Y2Sc5InN8 (P4/mmm)

The starting structure is that of YSc3N4 (I4/mmm), with 1/6 of the Sc replaced by In in one ordered arrangement.

How was it computed?
PBEsol: plane-wave DFT (our DFT code), gave the structure
PET-MAD-S 1.6: machine-learned potential, relaxed for itself
r2SCAN: meta-GGA DFT (our DFT code), relaxed for itself

Computing times, on virtual CPUs of a shared Intel Xeon (Granite Rapids) server
Method | k-points | One run
PBEsol (our DFT code) | 6×6×3 | 61 s on 1 CPU
r2SCAN (our DFT code) | 6×6×3 | 58 s on 1 CPU
PET-MAD-S 1.6 | n/a | under 1 s on 1 CPU
One run is the wall time to compute the 16-atom cell from scratch, at fixed geometry with those k-points, plus any analysis of its bands, orbitals and charges, which differs between methods.

Where are the atoms?
The crystal is tetragonal (P4/mmm). Its primitive cell in extended XYZ format, in Å:
16
Lattice="4.614 0 0 0 4.614 0 0 0 9.1613" pbc="T T T"
N 2.307 0 0
N 0 0 2.359
N 0 2.307 0
N 0 0 6.802
N 0 2.307 4.581
N 2.307 2.307 6.875
N 2.307 0 4.581
N 2.307 2.307 2.286
Sc 2.307 0 2.304
Sc 0 0 4.581
Sc 0 2.307 2.304
Sc 0 2.307 6.857
Sc 2.307 0 6.857
Y 0 0 0
Y 2.307 2.307 4.581
In 2.307 2.307 0

What is known of its stability?
At 0 K, PBEsol finds no imaginary vibration at the zone centre.

What does the calculation predict?
Property | PBEsol | PET-MAD-S 1.6 | r2SCAN
Band gap (eV) | 0.16 | n/a | 0.64
Formation energy (eV/atom) | −1.657 | −1.822 | −1.781
Volume per atom (Å³) | 12.19 | 12.39 | 12.43
Bulk modulus (GPa) | 194 | 177 | 195
Harmonic-mean electron mass (m_e) | n/a | n/a | 0.281
Shear modulus (GPa) | 136 | 135 | 138

The PBEsol gap is so narrow that the bands may be crossed or inverted. PBE in the program GPAW has no result, as it didn't converge within the allowed steps.